Crystal record: HfNF (F-43m)

The starting structure is that of ZrO2 (Fm-3m), with O replaced by equal parts of N and F and Zr replaced by Hf in one ordered arrangement.

How was it computed?
VASP relaxed the cell in PBEsol, with PBE PAW potentials (N, F, Hf_pv), a 520 eV cutoff, Gaussian smearing of 0.02 eV. That geometry also served for G0W0@LDA (ABINIT). A copy was also relaxed with the machine-learned potential PET-MAD-S 1.6.

Computing times, on virtual CPUs of a shared server
Method | k-points | One run
PBEsol (VASP) | 9×9×9 | not given
r2SCAN (VASP) | 9×9×9 | not given
HSE06 (PySCF) | 5×5×5 | 66 min on 1 CPU
G0W0@LDA (ABINIT) | 4×4×4 | not given
PET-MAD-S 1.6 | n/a | under 1 s on 1 CPU
One run is the wall time to compute the 3-atom cell from scratch, at fixed geometry with those k-points, plus any analysis of its bands, orbitals and charges, which differs between methods.

The G0W0@LDA k-mesh misses a band edge, which was reached by a step of 0.32 eV along the PBEsol bands. A static permittivity above about 25 can be sensitive to the pseudopotential for Hf. Programs then differ by 10 to 40%, and two that agree can share an error.

Where are the atoms?
data_HfNF
_symmetry_space_group_name_H-M 'F-43m'
_symmetry_Int_Tables_number 216
_cell_length_a 5.102
_cell_length_b 5.102
_cell_length_c 5.102
_cell_angle_alpha 90
_cell_angle_beta 90
_cell_angle_gamma 90
loop_
_atom_site_label
_atom_site_fract_x
_atom_site_fract_y
_atom_site_fract_z
N1 0.25 0.25 0.75
F1 0.25 0.25 0.25
Hf1 0 0 0

What does the calculation predict?
Property | PBEsol | G0W0@LDA | PET-MAD-S 1.6
Band gap (eV) | 3.89 | 5.54 | n/a
Formation energy (eV/atom) | −2.478 | n/a | −2.598
Volume per atom (Å³) | 11.07 | n/a | 11.29
Mean static permittivity | 28.4 | n/a | n/a
Bulk modulus (GPa) | 231 | n/a | 228

In PBEsol the gap is indirect; the valence edge is mainly N p; the conduction edge is mainly Hf d.

What is known of its stability?
At 0 K, PBEsol finds no imaginary vibration at the zone centre.